Relaxed structures: Pt3Au2

In Pt3Au2, one Au atom in 14 was replaced by Cu, Ag or Cd. All runs used one cell of 35 atoms, in which the atoms and the lattice relaxed.

Pt3Au2 (P-3m1), relaxed in PBEsol:
{"group": "P-3m1", "cell": {"a": 2.783, "c": 11.769}, "sites": [["Au", "2d", "1/3", "2/3", 0.7998], ["Pt", "1a", 0, 0, 0], ["Pt", "2d", "1/3", "2/3", 0.4017]]}

Cu substituting for Au in Pt3Au2 (P-3m1), 1 in 14, relaxed in r2SCAN:
{"group": "P3", "cell": {"a": 7.374, "c": 11.88}, "sites": [["Au", "1b", "1/3", "2/3", 0.7997], ["Au", "3d", 0.0475, 0.8097, 0.8004], ["Au", "3d", 0.1415, 0.4229, 0.2003], ["Au", "3d", 0.4228, 0.2814, 0.2006], ["Au", "3d", 0.476, 0.0954, 0.8003], ["Cu", "1a", 0, 0, 0.2004], ["Pt", "1a", 0, 0, 0.5967], ["Pt", "1b", "1/3", "2/3", 0.4003], ["Pt", "1c", "2/3", "1/3", 0.0019], ["Pt", "3d", 0.0474, 0.8118, 0.3979], ["Pt", "3d", 0.095, 0.6184, 0.0011], ["Pt", "3d", 0.1431, 0.4284, 0.5976], ["Pt", "3d", 0.2351, 0.0471, 0.0037], ["Pt", "3d", 0.4281, 0.2854, 0.5976], ["Pt", "3d", 0.4768, 0.095, 0.4009]]}

Cu substituting for Au in Pt3Au2 (P-3m1), 1 in 14, relaxed in PBEsol:
{"group": "P3", "cell": {"a": 7.34, "c": 11.734}, "sites": [["Au", "1b", "1/3", "2/3", 0.2002], ["Au", "3d", 0.0476, 0.2378, 0.1995], ["Au", "3d", 0.1416, 0.7184, 0.7999], ["Au", "3d", 0.4232, 0.1415, 0.7996], ["Au", "3d", 0.476, 0.3806, 0.1995], ["Cu", "1a", 0, 0, 0.7997], ["Pt", "1a", 0, 0, 0.403], ["Pt", "1b", "1/3", "2/3", 0.5998], ["Pt", "1c", "2/3", "1/3", 0.9982], ["Pt", "3d", 0.0473, 0.2357, 0.6019], ["Pt", "3d", 0.095, 0.4766, 0.999], ["Pt", "3d", 0.1431, 0.7147, 0.4023], ["Pt", "3d", 0.2351, 0.188, 0.9966], ["Pt", "3d", 0.4282, 0.1427, 0.4021], ["Pt", "3d", 0.4766, 0.3816, 0.5992]]}

Ag substituting for Au in Pt3Au2 (P-3m1), 1 in 14, relaxed in r2SCAN:
{"group": "P3", "cell": {"a": 7.392, "c": 11.92}, "sites": [["Ag", "1b", "1/3", "2/3", 0.7993], ["Au", "1c", "2/3", "1/3", 0.1997], ["Au", "3d", 0.0482, 0.2395, 0.7996], ["Au", "3d", 0.0954, 0.4764, 0.2005], ["Au", "3d", 0.2381, 0.19, 0.2005], ["Au", "3d", 0.4753, 0.3815, 0.7996], ["Pt", "1a", 0, 0, 0.9995], ["Pt", "1b", "1/3", "2/3", 0.4026], ["Pt", "1c", "2/3", "1/3", 0.5985], ["Pt", "3d", 0.048, 0.238, 0.402], ["Pt", "3d", 0.0943, 0.4756, 0.5984], ["Pt", "3d", 0.143, 0.7143, 0.9999], ["Pt", "3d", 0.2381, 0.1914, 0.5987], ["Pt", "3d", 0.4284, 0.1421, 0.9994], ["Pt", "3d", 0.4762, 0.3806, 0.4016]]}

Ag substituting for Au in Pt3Au2 (P-3m1), 1 in 14, relaxed in PBEsol:
{"group": "P3", "cell": {"a": 7.357, "c": 11.77}, "sites": [["Ag", "1a", 0, 0, 0.2006], ["Au", "1b", "1/3", "2/3", 0.8003], ["Au", "3d", 0.0476, 0.8097, 0.7997], ["Au", "3d", 0.1421, 0.4272, 0.2002], ["Au", "3d", 0.4272, 0.2851, 0.2003], ["Au", "3d", 0.4766, 0.0952, 0.7998], ["Pt", "1a", 0, 0, 0.5977], ["Pt", "1b", "1/3", "2/3", 0.4013], ["Pt", "1c", "2/3", "1/3", 0.0005], ["Pt", "3d", 0.0478, 0.809, 0.4015], ["Pt", "3d", 0.0951, 0.6195, 0.0005], ["Pt", "3d", 0.1429, 0.4289, 0.5985], ["Pt", "3d", 0.2379, 0.0476, 0.0001], ["Pt", "3d", 0.4286, 0.2854, 0.5982], ["Pt", "3d", 0.4755, 0.0952, 0.4012]]}

Cd substituting for Au in Pt3Au2 (P-3m1), 1 in 14, relaxed in r2SCAN:
{"group": "P3", "cell": {"a": 7.405, "c": 11.91}, "sites": [["Au", "1a", 0, 0, 0.8003], ["Au", "3d", 0.0473, 0.8087, 0.2004], ["Au", "3d", 0.1432, 0.4289, 0.7995], ["Au", "3d", 0.4285, 0.285, 0.7993], ["Au", "3d", 0.4753, 0.0949, 0.2003], ["Cd", "1b", "1/3", "2/3", 0.2016], ["Pt", "1a", 0, 0, 0.4017], ["Pt", "1b", "1/3", "2/3", 0.5972], ["Pt", "1c", "2/3", "1/3", 0.0001], ["Pt", "3d", 0.0471, 0.8095, 0.5987], ["Pt", "3d", 0.095, 0.6189, 0.0005], ["Pt", "3d", 0.1416, 0.4267, 0.4012], ["Pt", "3d", 0.2382, 0.047, 0.0003], ["Pt", "3d", 0.4287, 0.2871, 0.4014], ["Pt", "3d", 0.4768, 0.0951, 0.5981]]}

Cd substituting for Au in Pt3Au2 (P-3m1), 1 in 14, relaxed in PBEsol:
{"group": "P3", "cell": {"a": 7.367, "c": 11.773}, "sites": [["Au", "1c", "2/3", "1/3", 0.1996], ["Au", "3d", 0.0952, 0.4768, 0.2004], ["Au", "3d", 0.1421, 0.7138, 0.7999], ["Au", "3d", 0.2378, 0.1902, 0.2004], ["Au", "3d", 0.4282, 0.1422, 0.7999], ["Cd", "1a", 0, 0, 0.7985], ["Pt", "1a", 0, 0, 0.4026], ["Pt", "1b", "1/3", "2/3", 0.9999], ["Pt", "1c", "2/3", "1/3", 0.5984], ["Pt", "3d", 0.0478, 0.2384, 0.9998], ["Pt", "3d", 0.0954, 0.475, 0.5986], ["Pt", "3d", 0.1435, 0.7149, 0.4017], ["Pt", "3d", 0.2401, 0.1919, 0.5986], ["Pt", "3d", 0.4291, 0.1429, 0.4012], ["Pt", "3d", 0.4755, 0.3803, 0.9998]]}
